Ta5V5N12 (P321)

The starting structure is that of Ta5N6 (P6_3/mcm), with half of the Ta replaced by V in one ordered arrangement.

The DFT code relaxed the cell in PBEsol, with the DFT code's soft PAW datasets, plane waves to 420 eV, Gaussian smearing of 0.1 eV. That geometry also served for r2SCAN+rVV10. A copy was also relaxed with the machine-learned potential MACE-MPA-0.

Computing times, on virtual CPUs of a shared Intel Xeon (Granite Rapids) server
Method | k-points | One run
PBEsol | 7×7×3 | 3.6 min on 2 CPUs
r2SCAN+rVV10 | 7×7×3 | 6.5 min on 2 CPUs
HSE06 | 4×4×2 | 6.6 min on 4 CPUs
MACE-MPA-0 | n/a | under 1 s on 1 CPU
One run is the wall time to compute the 22-atom cell from scratch, at fixed geometry with those k-points, plus any analysis of its bands, orbitals and charges, which differs between methods.

The density of states is a broadened average over interpolated bands, and can be 20% or more from the value at the Fermi level itself. Bulk Ta5V5N12 was computed with parallel spins. At its relaxed geometry under PBEsol, one antiparallel start ends within 15 meV per magnetic atom, so the true order is left open.

{"space_group": "P321 (No. 150)", "abc_angstrom": [5.021, 5.021, 9.979], "angles": [90, 90, 120], "sites": [["N", "6g", 0.0035, 0.6624, 0.1339], ["N", "6g", 0.0077, 0.3434, 0.3799], ["V", "3f", 0, 0.6765, 0.5], ["V", "2d", 0.3333, 0.6667, 0.2547], ["Ta", "3e", 0, 0.3251, 0], ["Ta", "2d", 0.6667, 0.3333, 0.2604]]}

Formation energy (eV/atom): PBEsol gives −1.217, MACE-MPA-0 gives −1.060
Spin moment per atom (μB): PBEsol gives 0.09, r2SCAN+rVV10 gives 0.10
Volume per atom (Å³): PBEsol gives 9.90, MACE-MPA-0 gives 10.25
Bulk modulus (GPa): MACE-MPA-0 gives 214
Density of states within 0.4 eV of E_F (states/eV per atom): PBEsol gives 0.33, r2SCAN+rVV10 gives 0.28

It has no band gap in PBEsol, and the states at the Fermi level are mainly V d.

At 0 K, MACE-MPA-0 finds no imaginary vibration at the zone centre.